Relaxed structures: PdNb2S6

A uniaxial stress strained PdNb2S6 along [010]. Positive strain is tensile. The atoms and the rest of the lattice relaxed, so that the only stress is the imposed one.

PdNb2S6 (C2/m), relaxed in r2SCAN+D3(BJ):
{"group": "C2/m", "cell": {"a": 11.805, "b": 3.276, "c": 9.94, "beta": 115.54}, "sites": [["Nb", "4i", 0.1847, 0.5, 0.2925], ["Pd", "2a", 0, 0, 0], ["S", "4i", 0.0111, 0, 0.2406], ["S", "4i", 0.1593, 0.5, 0.5405], ["S", "4i", 0.2181, 0, 0.1259]]}

PdNb2S6 (C2/m), relaxed in rVV10:
{"group": "C2/m", "cell": {"a": 11.926, "b": 3.309, "c": 10.093, "beta": 115.55}, "sites": [["Nb", "4i", 0.1847, 0.5, 0.2923], ["Pd", "2a", 0, 0, 0], ["S", "4i", 0.0106, 0, 0.2408], ["S", "4i", 0.1583, 0.5, 0.5401], ["S", "4i", 0.2199, 0, 0.1272]]}

PdNb2S6 (C2/m), -2% uniaxial strain along [010], relaxed in r2SCAN+D3(BJ):
{"group": "C2/m", "cell": {"a": 11.864, "b": 3.21, "c": 9.976, "beta": 115.62}, "sites": [["Nb", "4i", 0.1845, 0.5, 0.2925], ["Pd", "2a", 0, 0, 0], ["S", "4i", 0.0104, 0, 0.2396], ["S", "4i", 0.1583, 0.5, 0.5397], ["S", "4i", 0.2176, 0, 0.1253]]}

PdNb2S6 (C2/m), -2% uniaxial strain along [010], relaxed in rVV10:
{"group": "C2/m", "cell": {"a": 11.994, "b": 3.242, "c": 10.136, "beta": 115.67}, "sites": [["Nb", "4i", 0.1843, 0.5, 0.2923], ["Pd", "2a", 0, 0, 0], ["S", "4i", 0.0099, 0, 0.2397], ["S", "4i", 0.1573, 0.5, 0.5393], ["S", "4i", 0.2194, 0, 0.1267]]}

PdNb2S6 (C2/m), -1% uniaxial strain along [010], relaxed in r2SCAN+D3(BJ):
{"group": "C2/m", "cell": {"a": 11.834, "b": 3.243, "c": 9.958, "beta": 115.58}, "sites": [["Nb", "4i", 0.1846, 0.5, 0.2925], ["Pd", "2a", 0, 0, 0], ["S", "4i", 0.0108, 0, 0.2401], ["S", "4i", 0.1588, 0.5, 0.5401], ["S", "4i", 0.2179, 0, 0.1256]]}

PdNb2S6 (C2/m), -1% uniaxial strain along [010], relaxed in rVV10:
{"group": "C2/m", "cell": {"a": 11.96, "b": 3.276, "c": 10.114, "beta": 115.61}, "sites": [["Nb", "4i", 0.1845, 0.5, 0.2923], ["Pd", "2a", 0, 0, 0], ["S", "4i", 0.0103, 0, 0.2403], ["S", "4i", 0.1578, 0.5, 0.5397], ["S", "4i", 0.2196, 0, 0.1269]]}

PdNb2S6 (C2/m), +1% uniaxial strain along [010], relaxed in r2SCAN+D3(BJ):
{"group": "C2/m", "cell": {"a": 11.775, "b": 3.309, "c": 9.924, "beta": 115.5}, "sites": [["Nb", "4i", 0.1849, 0.5, 0.2925], ["Pd", "2a", 0, 0, 0], ["S", "4i", 0.0115, 0, 0.2412], ["S", "4i", 0.1598, 0.5, 0.5408], ["S", "4i", 0.2184, 0, 0.1263]]}

PdNb2S6 (C2/m), +1% uniaxial strain along [010], relaxed in rVV10:
{"group": "C2/m", "cell": {"a": 11.892, "b": 3.342, "c": 10.073, "beta": 115.5}, "sites": [["Nb", "4i", 0.1849, 0.5, 0.2923], ["Pd", "2a", 0, 0, 0], ["S", "4i", 0.011, 0, 0.2413], ["S", "4i", 0.1587, 0.5, 0.5405], ["S", "4i", 0.2202, 0, 0.1275]]}

PdNb2S6 (C2/m), +2% uniaxial strain along [010], relaxed in r2SCAN+D3(BJ):
{"group": "C2/m", "cell": {"a": 11.745, "b": 3.341, "c": 9.906, "beta": 115.44}, "sites": [["Nb", "4i", 0.1851, 0.5, 0.2925], ["Pd", "2a", 0, 0, 0], ["S", "4i", 0.0119, 0, 0.2417], ["S", "4i", 0.1602, 0.5, 0.5412], ["S", "4i", 0.2187, 0, 0.1266]]}

PdNb2S6 (C2/m), +2% uniaxial strain along [010], relaxed in rVV10:
{"group": "C2/m", "cell": {"a": 11.859, "b": 3.375, "c": 10.053, "beta": 115.44}, "sites": [["Nb", "4i", 0.185, 0.5, 0.2923], ["Pd", "2a", 0, 0, 0], ["S", "4i", 0.0113, 0, 0.2419], ["S", "4i", 0.1591, 0.5, 0.5409], ["S", "4i", 0.2205, 0, 0.1277]]}

PdNb2S6 (C2/m), +2% uniaxial strain along [010], other dimensions held, relaxed in r2SCAN+D3(BJ):
{"group": "C2/m", "cell": {"a": 11.805, "b": 3.341, "c": 9.941, "beta": 115.55}, "sites": [["Nb", "4i", 0.1849, 0.5, 0.2926], ["Pd", "2a", 0, 0, 0], ["S", "4i", 0.0123, 0, 0.2413], ["S", "4i", 0.1608, 0.5, 0.5412], ["S", "4i", 0.218, 0, 0.1269]]}

PdNb2S6 (C2/m), +2% uniaxial strain along [010], other dimensions held, relaxed in rVV10:
{"group": "C2/m", "cell": {"a": 11.926, "b": 3.375, "c": 10.092, "beta": 115.55}, "sites": [["Nb", "4i", 0.1848, 0.5, 0.2924], ["Pd", "2a", 0, 0, 0], ["S", "4i", 0.0118, 0, 0.2415], ["S", "4i", 0.1598, 0.5, 0.5409], ["S", "4i", 0.2197, 0, 0.1281]]}
